Tetragonal VPd2Cu from first principles

VPd2Cu was derived from VPd2Au (P4/mmm) by replacing Au by Cu.

How was it computed?
Structure relaxed by PBEsol in our DFT code. Relaxed separately: the hybrid HSE06 (our DFT code).

Computing times, on virtual CPUs of a shared AMD EPYC server
Method | k-points | One run
PBEsol (our DFT code) | 14×14×5 | 23 s on 1 CPU
r2SCAN (our DFT code) | 14×14×5 | 33 s on 1 CPU
mBEEF (VASP) | 14×14×5 | not given
HSE06 (our DFT code) | 11×11×4 | 50 s on 2 CPUs
One run is the wall time to compute the 4-atom cell from scratch, at fixed geometry with those k-points, plus any analysis of its bands, orbitals and charges, which differs between methods.

The plasma energy is the unscreened one, from the bands' slopes on the Fermi surface, which was sampled on a fine grid of its own, and not on the k-mesh. It is not the plasmon's energy, which is shifted by transitions between bands. Among metals that have been measured, Drude fits to optical data mostly come within 10% of such values for simple and noble metals. They are up to about 40% lower for transition metals and their compounds, and lower still for strongly correlated ones. The mean over directions is a root mean square. The resistivity is only the part that phonons cause in a perfect, ordered crystal, by the Boltzmann equation with harmonic phonons and no thermal expansion. In tests, half of 74 compounds measured 1.1 to 2 times r2SCAN's value, or 1.2 to 2.1 times PBEsol's, in part from their defects. A quarter measured more, carbides often several times as much, and a few about a third less than was computed. The mean over directions is the inverse of the mean conductivity, and is near a polycrystal's value. HSE06 tends to make a metal's bands too wide and its moments too large, so a GGA is often nearer to measurement.

Where are the atoms?
The crystal is tetragonal (P4/mmm). Its primitive cell in POSCAR format:
VPd2Cu
1.0
2.7131 0 0
0 2.7131 0
0 0 7.2425
V Pd Cu
1 2 1
Direct
0 0 0
0.5 0.5 0.25
0.5 0.5 0.75
0 0 0.5

What is known of its stability?
At 0 K, PBEsol finds no imaginary vibration in a supercell of 200 atoms, though r2SCAN in our DFT code finds an imaginary vibration in a supercell of 576 atoms, which may only come from too few k-points.

What does the calculation predict?
Property | PBEsol | HSE06
Formation energy (eV/atom) | −0.204 | −0.233
Volume per atom (Å³) | 13.33 | 13.64
Resistivity from phonons at 300 K (mean over directions), in μΩ cm | 21.3 | n/a
Drude plasma energy (mean over directions), in eV | 5.21 | n/a

It has no band gap in PBEsol, and the states at the Fermi level are mainly V d and Pd d. It has none in HSE06 either. BLYP in the program Quantum ESPRESSO disagrees on the volume per atom, giving 14.73 Å³.